Crystal record: W4C3 (Cmmm)

W4C3 was derived from V4C3 (Cmmm) by replacing V by W.

Method
The geometry is from r2SCAN (our DFT code, 500 eV cutoff) under symmetry constraints. Values from PBEsol (our DFT code) and the machine-learned potential PET-MAD-S 1.6 follow a separate relaxation.

Computing times, on virtual CPUs of a shared AMD EPYC server
Method | k-points | One run
r2SCAN (our DFT code) | 9×9×14 | 71 s on 1 CPU
PBEsol (our DFT code) | 9×9×14 | 48 s on 1 CPU
SCAN+rVV10 (VASP) | 9×9×14 | not given
r2SCAN+SOC (our DFT code) | 9×9×14 | 68 s on 2 CPUs
HSE06 (our DFT code) | 7×7×11 | 45 s on 4 CPUs
PET-MAD-S 1.6 | n/a | under 1 s on 1 CPU
One run is the wall time to compute the 7-atom cell from scratch, at fixed geometry with those k-points, plus any analysis of its bands, orbitals and charges, which differs between methods.

The formation energy's elemental references include diamond-cubic C. The density of states is a broadened average over interpolated bands, and can be 20% or more from the value at the Fermi level itself.

Properties
Property | r2SCAN | PBEsol | PET-MAD-S 1.6
Formation energy (eV/atom) | 0.046 | 0.011 | 0.073
Volume per atom (Å³) | 11.23 | 11.08 | 11.12
Bulk modulus (GPa) | n/a | 380 | 354
Density of states at E_F (states/eV per atom) | 0.33 | 0.38 | n/a
Shear modulus (GPa) | n/a | 210 | 181
Debye temperature from elasticity (K) | n/a | 530 | 493

It has no band gap in r2SCAN, and the states at the Fermi level are mainly W d. It has none in HSE06 either.

Stability
At 0 K, PBEsol finds an imaginary vibration in a supercell of 140 atoms, which may only come from too few k-points, though PBEsol in the program GPAW finds no imaginary vibration at the zone centre. In r2SCAN it is unstable against its elements.

Structure
data_W4C3
_symmetry_space_group_name_H-M 'Cmmm'
_symmetry_Int_Tables_number 65
_cell_length_a 6.054
_cell_length_b 8.64
_cell_length_c 3.007
_cell_angle_alpha 90
_cell_angle_beta 90
_cell_angle_gamma 90
loop_
_atom_site_label
_atom_site_fract_x
_atom_site_fract_y
_atom_site_fract_z
C1 0 0.5 0.5
C2 0.25 0.25 0
W1 0.2378 0 0
W2 0 0.2263 0.5